Relaxed structures: LaRhSn2

Films of LaRhSn2 with (100) faces were cut to different thicknesses. Each has the bulk's composition, and bare surfaces. The in-plane lattice was held at the bulk's, and all atoms relaxed.

LaRhSn2 (Cmcm), relaxed in r2SCAN+D3(BJ)-ATM:
{"group": "Cmcm", "cell": {"a": 4.557, "b": 18.787, "c": 4.605}, "sites": [["La", "4c", 0, 0.1113, 0.75], ["Rh", "4c", 0, 0.3206, 0.75], ["Sn", "4c", 0, 0.2509, 0.25], ["Sn", "4c", 0, 0.4558, 0.75]]}

The (100) surface of LaRhSn2 (Cmcm), 4.5 Å film, relaxed in r2SCAN:
16
Lattice="18.8209 0 0 0 4.6223 0 0 0 15.2565" pbc="T T F"
Sn 14.889 1.156 5.918
Sn 3.931 3.467 5.918
La 6.429 1.156 6.178
La 12.392 3.467 6.178
Rh 3.701 1.156 7.284
Rh 15.12 3.467 7.284
Sn 0.9 1.156 7.601
Sn 17.92 3.467 7.601
Sn 10.311 1.156 7.655
Sn 8.51 3.467 7.655
Rh 13.111 1.156 7.972
Rh 5.71 3.467 7.972
La 15.84 1.156 9.079
La 2.981 3.467 9.079
Sn 5.479 1.156 9.338
Sn 13.342 3.467 9.338

The (100) surface of LaRhSn2 (Cmcm), 4.5 Å film, relaxed in PBEsol:
16
Lattice="18.7301 0 0 0 4.586 0 0 0 15.2565" pbc="T T F"
Sn 14.825 1.147 5.909
Sn 3.905 3.44 5.909
La 6.39 1.147 6.207
La 12.34 3.44 6.207
Rh 3.694 1.147 7.283
Rh 15.036 3.44 7.283
Sn 0.911 1.147 7.608
Sn 10.276 1.147 7.648
Sn 8.454 3.44 7.648
Sn 17.819 3.44 7.608
Rh 13.059 1.147 7.973
Rh 5.671 3.44 7.973
La 15.755 1.147 9.049
La 2.975 3.44 9.049
Sn 5.46 1.147 9.348
Sn 13.27 3.44 9.348

The (100) surface of LaRhSn2 (Cmcm), 6.8 Å film, relaxed in r2SCAN:
24
Lattice="18.8209 0 0 0 4.6223 0 0 0 17.513" pbc="T T F"
Sn 14.158 1.156 6.273
Sn 4.663 3.467 6.273
Rh 3.406 1.156 6.516
Rh 15.415 3.467 6.516
Sn 0.831 1.156 6.589
Sn 17.99 3.467 6.589
La 7.06 1.156 6.791
La 11.761 3.467 6.791
Sn 4.61 1.156 8.756
Sn 10.188 1.156 8.756
Rh 12.767 1.156 8.756
La 16.7 1.156 8.756
La 2.121 3.467 8.756
Rh 6.054 3.467 8.756
Sn 8.633 3.467 8.756
Sn 14.211 3.467 8.756
La 7.06 1.156 10.722
La 11.761 3.467 10.722
Sn 0.831 1.156 10.924
Sn 17.99 3.467 10.924
Rh 3.406 1.156 10.997
Rh 15.415 3.467 10.997
Sn 14.158 1.156 11.24
Sn 4.663 3.467 11.24

The (100) surface of LaRhSn2 (Cmcm), 6.8 Å film, relaxed in PBEsol:
24
Lattice="18.7301 0 0 0 4.586 0 0 0 17.513" pbc="T T F"
Sn 14.049 1.147 6.3
Sn 4.681 3.44 6.3
Rh 3.401 1.147 6.528
Rh 15.329 3.44 6.528
La 7.079 1.147 6.819
La 11.651 3.44 6.819
Sn 0.843 1.147 6.882
Sn 17.887 3.44 6.882
Sn 4.628 1.147 8.756
Sn 10.136 1.147 8.756
Rh 12.702 1.147 8.756
La 16.514 1.147 8.756
La 2.216 3.44 8.756
Rh 6.028 3.44 8.756
Sn 8.594 3.44 8.756
Sn 14.102 3.44 8.756
Sn 0.843 1.147 10.631
Sn 17.887 3.44 10.631
La 7.079 1.147 10.694
La 11.651 3.44 10.694
Rh 3.401 1.147 10.985
Rh 15.329 3.44 10.985
Sn 14.049 1.147 11.213
Sn 4.681 3.44 11.213

The (100) surface of LaRhSn2 (Cmcm), 9.0 Å film, relaxed in r2SCAN:
32
Lattice="18.8209 0 0 0 4.6223 0 0 0 19.7695" pbc="T T F"
Sn 14.253 1.156 6.144
Sn 4.568 3.467 6.144
Sn 0.841 1.156 6.458
Sn 17.98 3.467 6.458
Rh 3.401 1.156 6.601
Rh 15.42 3.467 6.601
La 6.955 1.156 6.734
La 11.866 3.467 6.734
Rh 12.803 1.156 8.537
Rh 6.018 3.467 8.537
Sn 10.234 1.156 8.719
La 16.725 1.156 8.684
La 2.096 3.467 8.684
Sn 8.587 3.467 8.719
Sn 4.621 1.156 8.865
Sn 14.2 3.467 8.865
Sn 14.031 1.156 10.904
Sn 4.79 3.467 10.904
Sn 0.823 1.156 11.05
Sn 17.998 3.467 11.05
La 7.314 1.156 11.086
La 11.507 3.467 11.086
Rh 3.392 1.156 11.232
Rh 15.429 3.467 11.232
La 16.365 1.156 13.035
La 2.455 3.467 13.035
Rh 12.812 1.156 13.169
Rh 6.009 3.467 13.169
Sn 10.251 1.156 13.311
Sn 8.57 3.467 13.311
Sn 4.843 1.156 13.626
Sn 13.978 3.467 13.626

The (100) surface of LaRhSn2 (Cmcm), 9.0 Å film, relaxed in PBEsol:
32
Lattice="18.7301 0 0 0 4.586 0 0 0 19.7695" pbc="T T F"
Sn 14.126 1.147 6.191
Sn 4.604 3.44 6.191
Sn 0.843 1.147 6.621
Rh 3.398 1.147 6.58
Rh 15.332 3.44 6.58
Sn 17.887 3.44 6.621
La 6.975 1.147 6.823
La 11.755 3.44 6.823
Rh 12.732 1.147 8.574
Rh 5.998 3.44 8.574
La 16.601 1.147 8.701
La 2.129 3.44 8.701
Sn 4.596 1.147 8.849
Sn 10.18 1.147 8.818
Sn 8.551 3.44 8.818
Sn 14.134 3.44 8.849
Sn 13.961 1.147 10.921
Sn 4.769 3.44 10.921
Sn 0.815 1.147 10.951
Sn 17.916 3.44 10.951
La 7.236 1.147 11.069
La 11.494 3.44 11.069
Rh 3.367 1.147 11.195
Rh 15.363 3.44 11.195
La 16.341 1.147 12.947
La 2.39 3.44 12.947
Sn 10.208 1.147 13.149
Sn 8.522 3.44 13.149
Rh 12.763 1.147 13.19
Rh 5.967 3.44 13.19
Sn 4.761 1.147 13.578
Sn 13.969 3.44 13.578

The (100) surface of LaRhSn2 (Cmcm), 11.3 Å film, relaxed in r2SCAN:
40
Lattice="18.8209 0 0 0 4.6223 0 0 0 22.026" pbc="T T F"
Sn 14.18 1.156 6.171
Sn 4.641 3.467 6.171
Rh 3.417 1.156 6.447
Rh 15.404 3.467 6.447
Sn 0.843 1.156 6.494
Sn 17.978 3.467 6.494
La 7.021 1.156 6.749
La 11.799 3.467 6.749
Rh 12.809 1.156 8.61
Rh 6.012 3.467 8.61
Sn 4.616 1.156 8.74
Sn 10.238 1.156 8.734
La 16.703 1.156 8.709
La 2.118 3.467 8.709
Sn 8.583 3.467 8.734
Sn 14.205 3.467 8.74
Sn 0.814 1.156 11.013
Rh 3.359 1.156 11.013
La 7.288 1.156 11.013
Sn 14.088 1.156 11.013
Sn 4.733 3.467 11.013
La 11.533 3.467 11.013
Rh 15.462 3.467 11.013
Sn 18.007 3.467 11.013
Sn 4.616 1.156 13.286
Sn 10.238 1.156 13.292
La 16.703 1.156 13.316
La 2.118 3.467 13.316
Sn 8.583 3.467 13.292
Sn 14.205 3.467 13.286
Rh 12.809 1.156 13.416
Rh 6.012 3.467 13.416
La 7.021 1.156 15.277
La 11.799 3.467 15.277
Sn 0.843 1.156 15.532
Sn 17.978 3.467 15.532
Rh 3.417 1.156 15.579
Rh 15.404 3.467 15.579
Sn 14.18 1.156 15.855
Sn 4.641 3.467 15.855

The (100) surface of LaRhSn2 (Cmcm), 11.3 Å film, relaxed in PBEsol:
40
Lattice="18.7301 0 0 0 4.586 0 0 0 22.026" pbc="T T F"
Sn 14.097 1.147 6.222
Sn 4.633 3.44 6.222
Rh 3.394 1.147 6.473
Rh 15.336 3.44 6.473
Sn 0.847 1.147 6.71
Sn 17.883 3.44 6.71
La 7.023 1.147 6.829
La 11.707 3.44 6.829
Rh 12.738 1.147 8.62
Rh 5.992 3.44 8.62
Sn 4.598 1.147 8.753
Sn 10.182 1.147 8.813
La 16.58 1.147 8.778
La 2.15 3.44 8.778
Sn 8.548 3.44 8.813
Sn 14.132 3.44 8.753
Sn 0.81 1.147 11.013
Rh 3.343 1.147 11.013
La 7.248 1.147 11.013
Sn 13.99 1.147 11.013
Sn 4.74 3.44 11.013
La 11.482 3.44 11.013
Rh 15.387 3.44 11.013
Sn 17.92 3.44 11.013
Sn 10.182 1.147 13.213
La 16.58 1.147 13.248
La 2.15 3.44 13.248
Sn 8.548 3.44 13.213
Sn 4.598 1.147 13.273
Sn 14.132 3.44 13.273
Rh 12.738 1.147 13.406
Rh 5.992 3.44 13.406
La 7.023 1.147 15.197
La 11.707 3.44 15.197
Sn 0.847 1.147 15.316
Sn 17.883 3.44 15.316
Rh 3.394 1.147 15.553
Rh 15.336 3.44 15.553
Sn 14.097 1.147 15.804
Sn 4.633 3.44 15.804

The (100) surface of LaRhSn2 (Cmcm), 11.3 Å film, relaxed in r2SCAN+D3(BJ)-ATM:
40
Lattice="18.7878 0 0 0 4.6053 0 0 0 22.026" pbc="T T F"
Sn 14.146 1.151 6.184
Sn 4.642 3.454 6.184
Sn 0.841 1.151 6.53
Rh 3.409 1.151 6.456
Rh 15.379 3.454 6.456
Sn 17.947 3.454 6.53
La 7.025 1.151 6.762
La 11.763 3.454 6.762
Rh 12.781 1.151 8.619
Rh 6.006 3.454 8.619
Sn 4.61 1.151 8.745
La 16.674 1.151 8.725
La 2.114 3.454 8.725
Sn 14.178 3.454 8.745
Sn 10.217 1.151 8.758
Sn 8.571 3.454 8.758
Sn 0.81 1.151 11.013
Rh 3.35 1.151 11.013
La 7.277 1.151 11.013
Sn 14.06 1.151 11.013
Sn 4.727 3.454 11.013
La 11.511 3.454 11.013
Rh 15.438 3.454 11.013
Sn 17.978 3.454 11.013
Sn 4.61 1.151 13.281
Sn 10.217 1.151 13.268
La 16.674 1.151 13.301
La 2.114 3.454 13.301
Sn 8.571 3.454 13.268
Sn 14.178 3.454 13.281
Rh 12.781 1.151 13.407
Rh 6.006 3.454 13.407
La 7.025 1.151 15.264
La 11.763 3.454 15.264
Sn 0.841 1.151 15.496
Sn 17.947 3.454 15.496
Rh 3.409 1.151 15.57
Rh 15.379 3.454 15.57
Sn 14.146 1.151 15.842
Sn 4.642 3.454 15.842
